Monoclinic Ru2Pt2Ni5 from first principles

This crystal was derived from Fe2Pt2Ni5 (C2/m) by replacing Fe by Ru.

VASP relaxed the cell in PBEsol, with PBE PAW potentials (Ni, Ru_pv, Pt), a 500 eV cutoff, Gaussian smearing of 0.1 eV. That geometry also served for r2SCAN (VASP) and r2SCAN-L (VASP). A copy was also relaxed with the machine-learned potential MACE-MPA-0.

Computing times, on virtual CPUs of a shared AMD EPYC server
Method | k-points | One run
PBEsol (VASP) | 12×12×5 | 6.5 min on 16 CPUs
r2SCAN (VASP) | 12×12×5 | 14 min on 16 CPUs
r2SCAN-L (VASP) | 12×12×5 | 7.6 min on 16 CPUs
MACE-MPA-0 | n/a | under 1 s on 1 CPU
One run is the wall time to compute the 9-atom cell from scratch, at fixed geometry with those k-points, plus any analysis of its bands, orbitals and charges, which differs between methods.

r2SCAN-L is an orbital-free form of r2SCAN, which takes the density's Laplacian in place of the kinetic energy density. The density of states is a broadened average over interpolated bands, and can be 20% or more from the value at the Fermi level itself. The spins were started parallel, and another order may lie lower.

Monoclinic, C2/m (No. 12), with a = 13.310 Å, b = 2.639 Å, c = 6.875 Å, β = 114.4°
Ru 4i (0.5164, 0, 0.335)
Ni 2a (0, 0, 0), 4i (0.1443, 0, 0.664), 4i (0.3339, 0, 0.018)
Pt 4i (0.1849, 0, 0.314)

Formation energy (eV/atom): PBEsol gives 0.065, MACE-MPA-0 gives 0.048
Spin moment per atom (μB): PBEsol gives 0.14, r2SCAN gives 0.60, r2SCAN-L gives 0.31
Volume per atom (Å³): PBEsol gives 12.22, MACE-MPA-0 gives 12.80
Bulk modulus (GPa): MACE-MPA-0 gives 223
Density of states at E_F (states/eV per atom): PBEsol gives 1.66, r2SCAN gives 1.17, r2SCAN-L gives 1.50

It has no band gap in PBEsol, and the states at the Fermi level are mainly Ni d and Ru d.

At 0 K, MACE-MPA-0 finds no imaginary vibration in a supercell of 72 atoms. In PBEsol it is unstable against its elements.